Relaxed structures: Ga2Al2PAs3

In Ga2Al2PAs3, one Al atom in 8 (next to 2 As and 2 P) was replaced by Cd, In or Sn. All runs used one cell of 32 atoms, in which the atoms and the lattice relaxed.

Ga2Al2PAs3 (Amm2), relaxed in HSE06:
{"group": "Amm2", "cell": {"a": 3.982, "b": 7.964, "c": 11.253}, "sites": [["Al", "2b", 0.5, 0, 0.0006], ["Al", "2b", 0.5, 0, 0.4951], ["As", "2a", 0, 0, 0.8755], ["As", "4e", 0.5, 0.2493, 0.6247], ["Ga", "4d", 0, 0.2453, 0.2521], ["P", "2a", 0, 0, 0.3753]]}

Cd substituting for Al (next to 2 As and 2 P) in Ga2Al2PAs3 (Amm2), 1 in 8, relaxed in r2SCAN:
{"group": "Cmm2", "cell": {"a": 7.979, "b": 15.964, "c": 11.292}, "sites": [["Al", "2a", 0, 0, 0], ["Al", "2a", 0, 0, 0.5074], ["Al", "2b", 0, 0.5, 0.9987], ["Al", "4e", 0, 0.249, 0.4975], ["Al", "4e", 0, 0.2522, 0.0047], ["As", "4c", 0.25, 0.25, 0.6247], ["As", "4d", 0.2496, 0.5, 0.1253], ["As", "4e", 0, 0.1231, 0.3748], ["As", "4e", 0, 0.1271, 0.8794], ["As", "4e", 0, 0.3698, 0.3681], ["As", "4e", 0, 0.3753, 0.8738], ["Cd", "2b", 0, 0.5, 0.5062], ["Ga", "8f", 0.2464, 0.1226, 0.749], ["Ga", "8f", 0.2495, 0.1288, 0.2463], ["P", "4c", 0.25, 0.25, 0.1222], ["P", "4d", 0.238, 0, 0.633]]}

Cd substituting for Al (next to 2 As and 2 P) in Ga2Al2PAs3 (Amm2), 1 in 8, relaxed in PBEsol:
{"group": "Cmm2", "cell": {"a": 7.965, "b": 15.936, "c": 11.268}, "sites": [["Al", "2a", 0, 0, 0.5079], ["Al", "2a", 0, 0, 0.9998], ["Al", "2b", 0, 0.5, 0.9985], ["Al", "4e", 0, 0.2491, 0.4972], ["Al", "4e", 0, 0.2523, 0.005], ["As", "4c", 0.25, 0.25, 0.6249], ["As", "4d", 0.2495, 0.5, 0.1256], ["As", "4e", 0, 0.123, 0.3746], ["As", "4e", 0, 0.1272, 0.8791], ["As", "4e", 0, 0.3708, 0.3688], ["As", "4e", 0, 0.3752, 0.8733], ["Cd", "2b", 0, 0.5, 0.5069], ["Ga", "8f", 0.2463, 0.1225, 0.7487], ["Ga", "8f", 0.2496, 0.1289, 0.2464], ["P", "4c", 0.25, 0.25, 0.1226], ["P", "4d", 0.2394, 0, 0.6323]]}

Cd substituting for Al (next to 2 As and 2 P) in Ga2Al2PAs3 (Amm2), 1 in 8, relaxed in HSE06:
{"group": "Cmm2", "cell": {"a": 7.994, "b": 15.919, "c": 11.361}, "sites": [["Al", "2a", 0, 0, 0.0002], ["Al", "2a", 0, 0, 0.5088], ["Al", "2b", 0, 0.5, 0.999], ["Al", "4e", 0, 0.2493, 0.4987], ["Al", "4e", 0, 0.2522, 0.0048], ["As", "4c", 0.25, 0.25, 0.6246], ["As", "4d", 0.2498, 0.5, 0.1247], ["As", "4e", 0, 0.1233, 0.3747], ["As", "4e", 0, 0.1271, 0.8791], ["As", "4e", 0, 0.3696, 0.3672], ["As", "4e", 0, 0.3753, 0.8735], ["Cd", "2b", 0, 0.5, 0.5069], ["Ga", "8f", 0.2462, 0.1224, 0.7495], ["Ga", "8f", 0.2492, 0.129, 0.2463], ["P", "4c", 0.25, 0.25, 0.1213], ["P", "4d", 0.2383, 0, 0.6322]]}

In substituting for Al (next to 2 As and 2 P) in Ga2Al2PAs3 (Amm2), 1 in 8, relaxed in r2SCAN:
{"group": "Cmm2", "cell": {"a": 7.992, "b": 15.966, "c": 11.287}, "sites": [["Al", "2a", 0, 0, 0.0002], ["Al", "2a", 0, 0, 0.5057], ["Al", "2b", 0, 0.5, 0.9993], ["Al", "4e", 0, 0.2482, 0.4996], ["Al", "4e", 0, 0.2516, 0.0045], ["As", "4c", 0.25, 0.25, 0.6248], ["As", "4d", 0.2497, 0.5, 0.1245], ["As", "4e", 0, 0.1236, 0.3751], ["As", "4e", 0, 0.1264, 0.8783], ["As", "4e", 0, 0.3683, 0.3677], ["As", "4e", 0, 0.3752, 0.8745], ["Ga", "8f", 0.2475, 0.1236, 0.7503], ["Ga", "8f", 0.2477, 0.1282, 0.2457], ["In", "2b", 0, 0.5, 0.5038], ["P", "4c", 0.25, 0.25, 0.1225], ["P", "4d", 0.2383, 0, 0.6322]]}

In substituting for Al (next to 2 As and 2 P) in Ga2Al2PAs3 (Amm2), 1 in 8, relaxed in PBEsol:
{"group": "Cmm2", "cell": {"a": 7.983, "b": 15.94, "c": 11.27}, "sites": [["Al", "2a", 0, 0, 0.0001], ["Al", "2a", 0, 0, 0.5059], ["Al", "2b", 0, 0.5, 0.9992], ["Al", "4e", 0, 0.2482, 0.4997], ["Al", "4e", 0, 0.2517, 0.0048], ["As", "4c", 0.25, 0.25, 0.6251], ["As", "4d", 0.2497, 0.5, 0.1247], ["As", "4e", 0, 0.1235, 0.3749], ["As", "4e", 0, 0.1265, 0.8781], ["As", "4e", 0, 0.3685, 0.3676], ["As", "4e", 0, 0.3751, 0.8741], ["Ga", "8f", 0.2475, 0.1235, 0.7502], ["Ga", "8f", 0.2476, 0.1283, 0.2457], ["In", "2b", 0, 0.5, 0.504], ["P", "4c", 0.25, 0.25, 0.1228], ["P", "4d", 0.2388, 0, 0.6322]]}

In substituting for Al (next to 2 As and 2 P) in Ga2Al2PAs3 (Amm2), 1 in 8, relaxed in HSE06:
{"group": "Cmm2", "cell": {"a": 8.0, "b": 15.991, "c": 11.311}, "sites": [["Al", "2a", 0, 0, 0.0002], ["Al", "2a", 0, 0, 0.5058], ["Al", "2b", 0, 0.5, 0.9992], ["Al", "4e", 0, 0.2482, 0.4996], ["Al", "4e", 0, 0.2516, 0.0046], ["As", "4c", 0.25, 0.25, 0.6248], ["As", "4d", 0.2497, 0.5, 0.1244], ["As", "4e", 0, 0.1236, 0.3752], ["As", "4e", 0, 0.1264, 0.8784], ["As", "4e", 0, 0.3684, 0.368], ["As", "4e", 0, 0.3752, 0.8746], ["Ga", "8f", 0.2475, 0.1235, 0.7502], ["Ga", "8f", 0.2477, 0.1283, 0.2457], ["In", "2b", 0, 0.5, 0.5039], ["P", "4c", 0.25, 0.25, 0.1224], ["P", "4d", 0.2385, 0, 0.6318]]}

Sn substituting for Al (next to 2 As and 2 P) in Ga2Al2PAs3 (Amm2), 1 in 8, relaxed in r2SCAN:
{"group": "Cmm2", "cell": {"a": 8.066, "b": 15.932, "c": 11.272}, "sites": [["Al", "2a", 0, 0, 0.0001], ["Al", "2a", 0, 0, 0.5015], ["Al", "2b", 0, 0.5, 0.9982], ["Al", "4e", 0, 0.2489, 0.5003], ["Al", "4e", 0, 0.2524, 0.0057], ["As", "4c", 0.25, 0.25, 0.6236], ["As", "4d", 0.2495, 0.5, 0.1226], ["As", "4e", 0, 0.1247, 0.3735], ["As", "4e", 0, 0.1272, 0.8792], ["As", "4e", 0, 0.3701, 0.3673], ["As", "4e", 0, 0.3753, 0.8725], ["Ga", "8f", 0.2453, 0.1244, 0.751], ["Ga", "8f", 0.2469, 0.1276, 0.2449], ["P", "4c", 0.25, 0.25, 0.1227], ["P", "4d", 0.2249, 0, 0.6335], ["Sn", "2b", 0, 0.5, 0.5145]]}

Sn substituting for Al (next to 2 As and 2 P) in Ga2Al2PAs3 (Amm2), 1 in 8, relaxed in PBEsol:
{"group": "Cmm2", "cell": {"a": 8.057, "b": 15.903, "c": 11.254}, "sites": [["Al", "2a", 0, 0, 0.501], ["Al", "2a", 0, 0, 0], ["Al", "2b", 0, 0.5, 0.9981], ["Al", "4e", 0, 0.249, 0.5004], ["Al", "4e", 0, 0.2526, 0.0062], ["As", "4c", 0.25, 0.25, 0.6238], ["As", "4d", 0.2494, 0.5, 0.1227], ["As", "4e", 0, 0.1248, 0.3731], ["As", "4e", 0, 0.1273, 0.879], ["As", "4e", 0, 0.3703, 0.3671], ["As", "4e", 0, 0.3752, 0.872], ["Ga", "8f", 0.2453, 0.1244, 0.751], ["Ga", "8f", 0.2469, 0.1276, 0.2449], ["P", "4c", 0.25, 0.25, 0.123], ["P", "4d", 0.2251, 0, 0.6336], ["Sn", "2b", 0, 0.5, 0.515]]}

Sn substituting for Al (next to 2 As and 2 P) in Ga2Al2PAs3 (Amm2), 1 in 8, relaxed in HSE06:
{"group": "Cmm2", "cell": {"a": 8.04, "b": 15.974, "c": 11.313}, "sites": [["Al", "2a", 0, 0, 0.5021], ["Al", "2a", 0, 0, 0], ["Al", "2b", 0, 0.5, 0.9982], ["Al", "4e", 0, 0.2487, 0.5002], ["Al", "4e", 0, 0.2524, 0.0055], ["As", "4c", 0.25, 0.25, 0.6241], ["As", "4d", 0.2495, 0.5, 0.1232], ["As", "4e", 0, 0.1246, 0.3741], ["As", "4e", 0, 0.127, 0.8795], ["As", "4e", 0, 0.3693, 0.3672], ["As", "4e", 0, 0.3755, 0.873], ["Ga", "8f", 0.2454, 0.1242, 0.7507], ["Ga", "8f", 0.2466, 0.1279, 0.2447], ["P", "4c", 0.25, 0.25, 0.1226], ["P", "4d", 0.2263, 0, 0.6335], ["Sn", "2b", 0, 0.5, 0.5122]]}
